Crystal record: Ta3NbV (C2/m)

The starting structure is a calculated one from the Alexandria database (agm005782065).

Structure relaxed by r2SCAN in our DFT code. Relaxed separately: PBEsol (our DFT code), the machine-learned potential PET-OMat-S and the hybrid HSE06 (our DFT code).

Computing times, on virtual CPUs of a shared AMD EPYC server
Method | k-points | One run
r2SCAN (our DFT code) | 8×8×6 | 87 s on 2 CPUs
r2SCAN (VASP) | 8×8×6 | not given
PBEsol (our DFT code) | 8×8×6 | 95 s on 1 CPU
SCAN (VASP) | 8×8×6 | not given
HSE06 (our DFT code) | 8×8×6 | 68 s on 12 CPUs
PET-OMat-S | n/a | under 1 s on 1 CPU
One run is the wall time to compute the 10-atom cell from scratch, at fixed geometry with those k-points, plus any analysis of its bands, orbitals and charges, which differs between methods.

HSE06 tends to make a metal's bands too wide and its moments too large, so a GGA is often nearer to measurement. The density of states is a broadened average over interpolated bands, and can be 20% or more from the value at the Fermi level itself.

The crystal is monoclinic (C2/m). Its primitive cell in JSON:
{"lattice_angstrom": [[6.7106, -2.2856, -0.015], [6.7106, 2.2856, -0.015], [-0.793, 0.0, 5.5852]], "species": ["V", "V", "Nb", "Nb", "Ta", "Ta", "Ta", "Ta", "Ta", "Ta"], "fractional": [[0.4063, 0.4063, 0.5441], [0.5937, 0.5937, 0.4559], [0.1997, 0.1997, 0.1539], [0.8003, 0.8003, 0.8461], [0.0034, 0.0034, 0.2571], [0.9966, 0.9966, 0.7429], [0.1996, 0.1996, 0.6447], [0.8004, 0.8004, 0.3553], [0.4001, 0.4001, 0.0499], [0.5999, 0.5999, 0.9501]]}

At 0 K, PBEsol finds no imaginary vibration at the zone centre. In r2SCAN it is unstable against its elements.

Property | Method and value
Formation energy (eV/atom) | r2SCAN gives 0.041, PBEsol gives 0.037, PET-OMat-S gives 0.041, HSE06 gives 0.038
Bulk modulus (GPa) | PBEsol gives 198, PET-OMat-S gives 176
Density of states within 0.4 eV of E_F (states/eV per atom) | r2SCAN gives 1.35, PBEsol gives 1.38, HSE06 gives 1.07
Shear modulus (GPa) | PBEsol gives 58, PET-OMat-S gives 24